Relaxed structures: Co4PdSe8

One point defect at a time was put into Co4PdSe8: Co vacancy; Se-on-Co antisite; Se vacancy (4-fold site). The perfect cell has 26 atoms. Its lattice was held, and the atoms relaxed.

A neutral Co vacancy in Co4PdSe8 (I-4m2), 26-atom cell, relaxed in r2SCAN:
25
Lattice="0 -4.9867 -4.9865 0 -4.9867 4.9865 -9.973 0 0" pbc="T T T"
Se -1.378 -3.621 -3.54
Se -8.738 -8.555 -1.417
Se -6.447 -6.276 -1.401
Se -3.67 -3.564 -1.423
Se -1.378 -1.447 -1.365
Co -8.798 -6.235 -1.2
Co -1.269 -3.816 -1.171
Se -1.174 -6.154 -1.095
Se -8.907 -3.884 -1.102
Pd -5.04 -4.993 0.006
Pd -9.954 -0.004 0.004
Se -6.018 -8.988 0.767
Co -3.729 -8.772 1.141
Se -8.851 -6.136 1.15
Co -1.215 -6.228 1.242
Se -1.173 -3.892 1.167
Co -8.797 -3.787 1.249
Se -3.825 -1.161 1.161
Se -6.446 -3.586 1.288
Co -6.208 -1.295 1.295
Se -3.6 -6.373 1.386
Se -8.619 -1.417 1.418
Co -3.729 -6.128 3.784
Se -3.459 -3.839 3.838
Se -6.019 -5.754 4.001

A neutral Co vacancy in Co4PdSe8 (I-4m2), 26-atom cell, relaxed in PBEsol:
25
Lattice="0 -4.927 -4.9255 0 -4.927 4.9255 -9.851 0 0" pbc="T T T"
Se -1.366 -3.57 -3.493
Se -6.362 -6.225 -1.383
Se -3.625 -3.506 -1.42
Se -1.366 -1.434 -1.356
Co -8.693 -6.189 -1.166
Se -1.173 -6.104 -1.103
Se -8.797 -3.855 -1.072
Co -1.264 -3.781 -1.146
Pd -4.967 -4.926 -0.001
Pd -9.848 -0.027 0.027
Se -5.955 -8.837 0.744
Co -3.687 -8.647 1.115
Se -3.791 -1.133 1.133
Se -8.726 -6.083 1.157
Co -1.191 -6.144 1.217
Se -1.173 -3.824 1.177
Co -8.693 -3.76 1.262
Se -6.362 -3.543 1.297
Co -6.138 -1.264 1.264
Se -3.549 -6.292 1.364
Se -8.501 -1.415 1.414
Se -8.598 -3.554 3.553
Co -3.687 -6.043 3.718
Se -3.402 -3.763 3.761
Se -5.955 -5.672 3.908

A neutral Se-on-Co antisite in Co4PdSe8 (I-4m2), 26-atom cell, relaxed in r2SCAN:
26
Lattice="0 -4.9867 -4.9865 0 -4.9867 4.9865 -9.973 0 0" pbc="T T T"
Se -3.834 -6.153 -3.819
Se -6.093 -3.846 -3.691
Co -3.74 -3.799 -3.739
Se -1.384 -3.604 -3.565
Se -6.432 -6.175 -1.444
Se -3.557 -3.615 -1.372
Se -1.385 -1.421 -1.38
Co -8.774 -6.194 -1.242
Co -1.215 -3.786 -1.2
Co -3.74 -1.247 -1.186
Se -1.143 -6.12 -1.124
Se -8.871 -3.846 -1.143
Se -6.093 -1.296 -1.141
Pd -4.963 -5.008 0.021
Se -8.845 -6.104 1.116
Se -1.143 -3.861 1.134
Co -1.2 -6.205 1.222
Co -8.773 -3.746 1.205
Se -6.431 -3.543 1.188
Co -6.209 -1.216 1.216
Se -3.556 -6.39 1.405
Se -8.623 -1.371 1.37
Se -8.791 -3.541 3.538
Se -6.18 -3.768 3.768
Se -3.655 -3.885 3.885
Pd -0.032 -4.978 4.978

A neutral Se-on-Co antisite in Co4PdSe8 (I-4m2), 26-atom cell, relaxed in PBEsol:
26
Lattice="0 -4.927 -4.9255 0 -4.927 4.9255 -9.851 0 0" pbc="T T T"
Co -3.693 -3.756 -3.689
Se -6.02 -3.792 -3.617
Se -1.371 -3.555 -3.518
Se -6.361 -6.097 -1.429
Se -3.508 -3.571 -1.355
Se -1.371 -1.408 -1.371
Co -8.674 -6.112 -1.223
Co -1.194 -3.741 -1.185
Co -3.693 -1.237 -1.17
Se -1.147 -6.056 -1.126
Se -8.747 -3.782 -1.145
Se -6.02 -1.308 -1.135
Pd -4.894 -4.951 0.024
Se -8.734 -6.036 1.11
Se -1.147 -3.801 1.13
Co -1.188 -6.127 1.2
Co -8.674 -3.703 1.184
Se -6.361 -3.497 1.169
Co -6.126 -1.202 1.202
Se -3.773 -1.162 1.162
Se -3.517 -6.326 1.398
Se -8.503 -1.352 1.351
Se -8.687 -3.49 3.489
Se -6.113 -3.717 3.716
Se -3.582 -3.839 3.837
Pd -0.037 -4.92 4.919

A neutral Se vacancy (4-fold site) in Co4PdSe8 (I-4m2), 26-atom cell, relaxed in r2SCAN:
25
Lattice="0 -4.9867 -4.9865 0 -4.9867 4.9865 -9.973 0 0" pbc="T T T"
Se -6.114 -3.853 -3.843
Co -3.788 -3.917 -3.746
Se -6.365 -6.391 -1.367
Se -3.592 -3.568 -1.418
Co -8.738 -6.178 -1.224
Se -8.837 -3.828 -1.159
Co -1.188 -3.737 -1.25
Se -1.135 -6.082 -1.132
Co -3.788 -1.24 -1.068
Se -6.114 -1.144 -1.134
Pd -4.947 -5 0.013
Se -8.823 -6.091 1.105
Se -1.134 -3.854 1.096
Co -1.113 -6.18 1.193
Co -8.738 -3.763 1.191
Co -6.193 -1.235 1.234
Se -3.868 -1.181 1.182
Se -1.455 -8.52 1.356
Se -6.365 -3.62 1.404
Se -8.584 -1.367 1.367
Se -1.455 -6.343 3.533
Se -8.586 -3.589 3.589
Co -6.232 -3.794 3.794
Se -3.876 -3.878 3.879
Pd -0.041 -4.971 4.971

A neutral Se vacancy (4-fold site) in Co4PdSe8 (I-4m2), 26-atom cell, relaxed in PBEsol:
25
Lattice="0 -4.927 -4.9255 0 -4.927 4.9255 -9.851 0 0" pbc="T T T"
Co -3.766 -4.094 -3.737
Se -3.586 -3.486 -1.44
Se -6.278 -6.301 -1.349
Co -1.21 -3.623 -1.304
Co -8.629 -6.087 -1.201
Se -1.14 -5.956 -1.157
Se -8.754 -3.749 -1.178
Co -3.766 -1.189 -0.833
Pd -4.831 -4.971 0.045
Se -1.14 -3.77 1.03
Se -6.055 -8.717 1.122
Se -8.715 -6.027 1.1
Co -1.126 -6.082 1.155
Co -8.629 -3.725 1.16
Co -5.976 -1.204 1.203
Se -1.502 -8.402 1.279
Se -8.41 -1.344 1.343
Se -6.278 -3.577 1.373
Se -3.682 -1.391 1.391
Se -1.502 -6.207 3.474
Se -8.5 -3.528 3.527
Co -6.186 -3.729 3.727
Se -6.055 -6.049 3.787
Se -3.848 -3.815 3.814
Pd -0.024 -4.921 4.92
